Computed properties of BaCo2Si2 (I4/mmm)

BaCo2Si2 was built from CaCo2Si2 (I4/mmm) by replacing Ca by Ba.

Method
The geometry is from r2SCAN (500 eV cutoff) under symmetry constraints. Values from the hybrid HSE06 and PBEsol follow a separate relaxation.

Computing times, on virtual CPUs of a shared Intel Xeon server
Method | k-points | One run
r2SCAN | 10×10×10 | 2.3 min on 1 CPU
PBEsol | 10×10×10 | 2 min on 1 CPU
r2SCAN (second run) | 10×10×10 | 87 s on 1 CPU
HSE06 | 8×8×8 | 2.4 min on 4 CPUs
One run is the wall time to compute the 5-atom cell from scratch, at fixed geometry with those k-points, plus any analysis of its bands, orbitals and charges, which differs between methods.

The properties listed below are for a state with no moment on Co. HSE06 tends to make a metal's bands too wide and its moments too large, so a GGA is often nearer to measurement. The density of states is a broadened average over interpolated bands, and can be 20% or more from the value at the Fermi level itself.

Properties
Property | Method and value
Formation energy (eV/atom) | r2SCAN gives −0.421, HSE06 gives −0.282, PBEsol gives −0.525
Volume per atom (Å³) | r2SCAN gives 18.68, HSE06 gives 18.38, PBEsol gives 17.94
Bulk modulus (GPa) | HSE06 gives 78, PBEsol gives 78
Density of states at E_F (states/eV per atom) | r2SCAN gives 0.32, HSE06 gives 0.19, PBEsol gives 0.37
Shear modulus (GPa) | HSE06 gives 60, PBEsol gives 51
Debye temperature from elasticity (K) | HSE06 gives 408, PBEsol gives 376

It has no band gap in r2SCAN. It has none in HSE06 either.

Stability
At 0 K, r2SCAN finds no imaginary vibration at the zone centre.

Structure
The crystal is tetragonal (I4/mmm). Its primitive cell in JSON:
{"lattice_angstrom": [[0.0, -3.8998, 0.0], [-3.8998, 0.0, 0.0], [1.9499, -1.9499, -6.141]], "species": ["Si", "Si", "Ba", "Co", "Co"], "fractional": [[0.3376, 0.6624, 0.3249], [0.6624, 0.3376, 0.6751], [0.0, 0.0, 0.0], [0.75, 0.75, 0.5], [0.25, 0.25, 0.5]]}